Relaxed structures: MgCd2Sn2Se5

The Mg and Cd atoms of MgCd2Sn2Se5 were arranged in different patterns on the sites that they share. All patterns used one cell of 20 atoms with 6 of these sites, and the atoms and the lattice relaxed.

MgCd2Sn2Se5 (R3m), R3m order with 20% unlike pairs, relaxed in r2SCAN:
{"group": "R3m", "cell": {"a": 4.086, "c": 50.299}, "sites": [["Cd", "3a", 0, 0, 0.4036], ["Cd", "3a", 0, 0, 0.8009], ["Mg", "3a", 0, 0, 0.1968], ["Se", "3a", 0, 0, 0.1019], ["Se", "3a", 0, 0, 0.2994], ["Se", "3a", 0, 0, 0.5002], ["Se", "3a", 0, 0, 0.7048], ["Se", "3a", 0, 0, 0.8931], ["Sn", "3a", 0, 0, 0.0024], ["Sn", "3a", 0, 0, 0.5969]]}

MgCd2Sn2Se5 (R3m), R3m order with 20% unlike pairs, relaxed in PBEsol:
{"group": "R3m", "cell": {"a": 4.05, "c": 49.704}, "sites": [["Cd", "3a", 0, 0, 0.4037], ["Cd", "3a", 0, 0, 0.8008], ["Mg", "3a", 0, 0, 0.1967], ["Se", "3a", 0, 0, 0.1018], ["Se", "3a", 0, 0, 0.2995], ["Se", "3a", 0, 0, 0.5], ["Se", "3a", 0, 0, 0.7048], ["Se", "3a", 0, 0, 0.8933], ["Sn", "3a", 0, 0, 0.0025], ["Sn", "3a", 0, 0, 0.5969]]}

MgCd2Sn2Se5 (R-3m), R-3m order with 40% unlike pairs, relaxed in r2SCAN:
{"group": "R-3m", "cell": {"a": 4.088, "c": 50.243}, "sites": [["Cd", "6c", 0, 0, 0.1041], ["Mg", "3b", 0, 0, 0.5], ["Se", "3a", 0, 0, 0], ["Se", "6c", 0, 0, 0.1969], ["Se", "6c", 0, 0, 0.4055], ["Sn", "6c", 0, 0, 0.2972]]}

MgCd2Sn2Se5 (R-3m), R-3m order with 40% unlike pairs, relaxed in PBEsol:
{"group": "R-3m", "cell": {"a": 4.055, "c": 49.607}, "sites": [["Cd", "6c", 0, 0, 0.104], ["Mg", "3b", 0, 0, 0.5], ["Se", "3a", 0, 0, 0], ["Se", "6c", 0, 0, 0.1972], ["Se", "6c", 0, 0, 0.4055], ["Sn", "6c", 0, 0, 0.2972]]}

MgCd2Sn2Se5 (R3m), R3m order with 30% unlike pairs, relaxed in r2SCAN:
{"group": "R3m", "cell": {"a": 4.087, "c": 100.526}, "sites": [["Cd", "3a", 0, 0, 0.0977], ["Cd", "3a", 0, 0, 0.2018], ["Cd", "3a", 0, 0, 0.7018], ["Cd", "3a", 0, 0, 0.9005], ["Mg", "3a", 0, 0, 0.3998], ["Mg", "3a", 0, 0, 0.5984], ["Se", "3a", 0, 0, 0.0513], ["Se", "3a", 0, 0, 0.1497], ["Se", "3a", 0, 0, 0.2501], ["Se", "3a", 0, 0, 0.3525], ["Se", "3a", 0, 0, 0.447], ["Se", "3a", 0, 0, 0.5509], ["Se", "3a", 0, 0, 0.6497], ["Se", "3a", 0, 0, 0.7482], ["Se", "3a", 0, 0, 0.8523], ["Se", "3a", 0, 0, 0.9465], ["Sn", "3a", 0, 0, 0.0012], ["Sn", "3a", 0, 0, 0.2984], ["Sn", "3a", 0, 0, 0.5011], ["Sn", "3a", 0, 0, 0.7984]]}

MgCd2Sn2Se5 (R3m), R3m order with 30% unlike pairs, relaxed in PBEsol:
{"group": "R3m", "cell": {"a": 4.052, "c": 99.331}, "sites": [["Cd", "3a", 0, 0, 0.0997], ["Cd", "3a", 0, 0, 0.2982], ["Cd", "3a", 0, 0, 0.7982], ["Cd", "3a", 0, 0, 0.9022], ["Mg", "3a", 0, 0, 0.4017], ["Mg", "3a", 0, 0, 0.6002], ["Se", "3a", 0, 0, 0.0533], ["Se", "3a", 0, 0, 0.1477], ["Se", "3a", 0, 0, 0.2517], ["Se", "3a", 0, 0, 0.3502], ["Se", "3a", 0, 0, 0.4492], ["Se", "3a", 0, 0, 0.553], ["Se", "3a", 0, 0, 0.6475], ["Se", "3a", 0, 0, 0.75], ["Se", "3a", 0, 0, 0.8503], ["Se", "3a", 0, 0, 0.9488], ["Sn", "3a", 0, 0, 0.2016], ["Sn", "3a", 0, 0, 0.4988], ["Sn", "3a", 0, 0, 0.7016], ["Sn", "3a", 0, 0, 0.9988]]}

MgCd2Sn2Se5 (R-3m), R-3m order with 20% unlike pairs, relaxed in PBEsol:
{"group": "R-3m", "cell": {"a": 4.049, "c": 99.469}, "sites": [["Cd", "3a", 0, 0, 0], ["Cd", "3b", 0, 0, 0.5], ["Cd", "6c", 0, 0, 0.3015], ["Mg", "6c", 0, 0, 0.198], ["Se", "6c", 0, 0, 0.048], ["Se", "6c", 0, 0, 0.1504], ["Se", "6c", 0, 0, 0.2494], ["Se", "6c", 0, 0, 0.3495], ["Se", "6c", 0, 0, 0.4538], ["Sn", "6c", 0, 0, 0.1019], ["Sn", "6c", 0, 0, 0.3991]]}
